Relaxed structures: KH2N

One point defect at a time was put into KH2N: H vacancy; N vacancy; N interstitial. The perfect cell has 32 atoms. Its lattice was held, and the atoms relaxed.

KH2N (P21212), relaxed in r2SCAN:
{"group": "P2_12_12", "cell": {"a": 4.589, "b": 5.407, "c": 4.114}, "sites": [["H", "4c", 0.0877, 0.6267, 0.4811], ["K", "2a", 0, 0, 0.0813], ["N", "2b", 0, 0.5, 0.3242]]}

A neutral H vacancy in KH2N (P21212), 32-atom cell, spin-polarized, relaxed in r2SCAN:
31
Lattice="3.7157 -4.5885 5.6877 4.4904 4.5885 -5.0983 -4.4904 4.5885 5.0983" pbc="T T T"
H 2.11 4.26 -1.917
N 1.426 4.707 -1.301
K 3.917 2.424 -1.096
H 2.025 5.062 -0.551
H 2.089 2.773 0.765
K 0.285 0.172 1.337
K 0.282 4.671 1.38
H 1.655 7.014 1.405
N 2.683 2.431 1.526
K 4.346 0.131 1.65
H 1.988 2.071 2.187
H 6.091 2.002 2.442
H -2.357 4.35 3.149
H 1.73 -0.221 3.498
H 1.742 4.3 3.508
N -3.046 4.763 3.783
K -0.7 2.431 4.018
N 1.033 0.154 4.145
N 1.05 4.67 4.165
K 3.412 -2.173 4.264
K 3.516 2.425 4.296
H -2.449 5.122 4.533
H 1.625 0.592 4.858
H 1.648 5.076 4.89
H 1.703 -1.73 6.203
H 1.776 2.838 6.209
N -1.814 2.438 6.63
K -0.147 0.135 6.744
N 2.293 -2.164 6.917
N 2.375 2.423 6.928
H 1.689 1.999 7.559

A neutral H vacancy in KH2N (P21212), 32-atom cell, spin-polarized, relaxed in PBEsol:
31
Lattice="3.7819 -4.5967 5.5491 4.5361 4.5967 -4.9516 -4.5361 4.5967 4.9516" pbc="T T T"
H 2.121 4.186 -1.876
N 1.429 4.678 -1.282
K 4.071 2.444 -1.047
H 2.031 5.131 -0.573
H 6.196 0.555 -0.169
H 2.139 2.841 0.751
K 0.262 0.173 1.299
K 0.249 4.681 1.336
H 1.618 7.025 1.388
N 2.734 2.431 1.492
K 4.286 0.105 1.611
H 2.035 2.017 2.135
H 6.217 1.905 2.365
H -2.401 4.287 3.036
H 1.746 -0.27 3.452
H 1.76 4.232 3.461
N -3.087 4.771 3.643
K -0.637 2.445 3.921
N 1.046 0.186 4.064
N 1.062 4.677 4.083
K 3.531 -2.189 4.166
K 3.678 2.415 4.192
H -2.478 5.216 4.352
H 1.643 0.681 4.751
H 1.77 -1.649 6.087
H 1.878 2.923 6.07
N -1.883 2.437 6.453
K -0.253 0.157 6.557
N 2.372 -2.172 6.747
N 2.48 2.431 6.755
H 1.788 1.935 7.345

A neutral N vacancy in KH2N (P21212), 32-atom cell, spin-polarized, relaxed in r2SCAN:
{"group": "C2", "cell": {"a": 14.183, "b": 8.227, "c": 9.177, "beta": 130.32}, "sites": [["H", "4c", 0.0333, 0.0587, 0.5233], ["H", "4c", 0.0588, 0.1502, 0.0067], ["H", "4c", 0.0691, 0.6212, 0.5467], ["H", "4c", 0.0696, 0.6303, 0.0416], ["H", "4c", 0.1677, 0.122, 0.3784], ["H", "4c", 0.1777, 0.1334, 0.8965], ["H", "4c", 0.1915, 0.6104, 0.8981], ["H", "4c", 0.1977, 0.6298, 0.4209], ["K", "4c", 0.002, 0.9088, 0.7555], ["K", "4c", 0.0075, 0.4463, 0.2416], ["K", "4c", 0.2438, 0.8357, 0.2449], ["K", "4c", 0.2446, 0.834, 0.7416], ["N", "2a", 0, 0.2286, 0], ["N", "2a", 0, 0.7085, 0], ["N", "2b", 0, 0.703, 0.5], ["N", "4c", 0.2335, 0.0478, 0.4893], ["N", "4c", 0.2412, 0.0441, 0.9834]]}

A neutral N interstitial in KH2N (P21212), 32-atom cell, spin-polarized, relaxed in r2SCAN:
33
Lattice="3.7157 -4.5885 5.6877 4.4904 4.5885 -5.0983 -4.4904 4.5885 5.0983" pbc="T T T"
H 2.168 4.478 -1.967
N 1.454 4.635 -1.253
K 3.514 2.592 -1.107
H 2.004 5.096 -0.52
H 5.52 1.315 -0.213
H 1.925 2.526 1
K 0.163 0.089 1.185
K 0.298 4.764 1.354
K 4.397 -0.001 1.703
N 2.635 2.259 1.687
H 1.967 6.685 2.133
H 2.087 1.678 2.331
H 6.044 2.161 2.414
H -2.122 4.44 3.148
H 1.812 3.771 3.341
H 1.547 -0.496 3.526
N -2.822 4.654 3.863
K -0.57 2.38 3.977
N 0.922 0.033 4.141
N 0.896 5.301 4.059
N 1.834 4.331 4.21
K 3.496 -2.331 4.279
K 3.686 2.396 4.369
H -2.233 4.988 4.632
H 1.59 0.53 4.74
H -2.289 2.867 5.863
H 1.757 2.763 6.112
H 1.83 -1.6 6.185
N -1.787 2.295 6.549
K -0.215 -0.015 6.814
N 2.324 -2.144 6.9
N 2.282 2.403 6.912
H 1.575 1.891 7.443

A neutral N interstitial in KH2N (P21212), 32-atom cell, spin-polarized, relaxed in PBEsol:
33
Lattice="3.7819 -4.5967 5.5491 4.5361 4.5967 -4.9516 -4.5361 4.5967 4.9516" pbc="T T T"
H 2.126 4.31 -1.941
N 1.44 4.618 -1.232
K 3.628 2.581 -1.056
H 2.039 5.111 -0.544
H 5.708 1.357 -0.141
H 1.957 2.605 0.987
K 0.095 0.109 1.15
K 0.252 4.802 1.325
K 4.359 0.008 1.65
N 2.656 2.276 1.674
H 2.025 6.638 2.096
H 2.083 1.663 2.286
H 6.156 2.094 2.343
H -2.184 4.325 3.062
H 1.872 3.756 3.258
H 1.557 -0.555 3.454
N -2.874 4.664 3.755
K -0.519 2.355 3.873
N 0.931 0.038 4.026
N 1.011 5.342 3.978
N 1.894 4.327 4.138
K 3.625 -2.331 4.18
K 3.793 2.406 4.266
H -2.274 5.057 4.502
H 1.607 0.561 4.612
H -2.314 2.897 5.696
H 1.849 2.876 5.949
H 1.862 -1.53 6.031
N -1.789 2.283 6.345
K -0.264 -0.009 6.643
N 2.384 -2.093 6.728
N 2.342 2.446 6.752
H 1.614 1.881 7.221
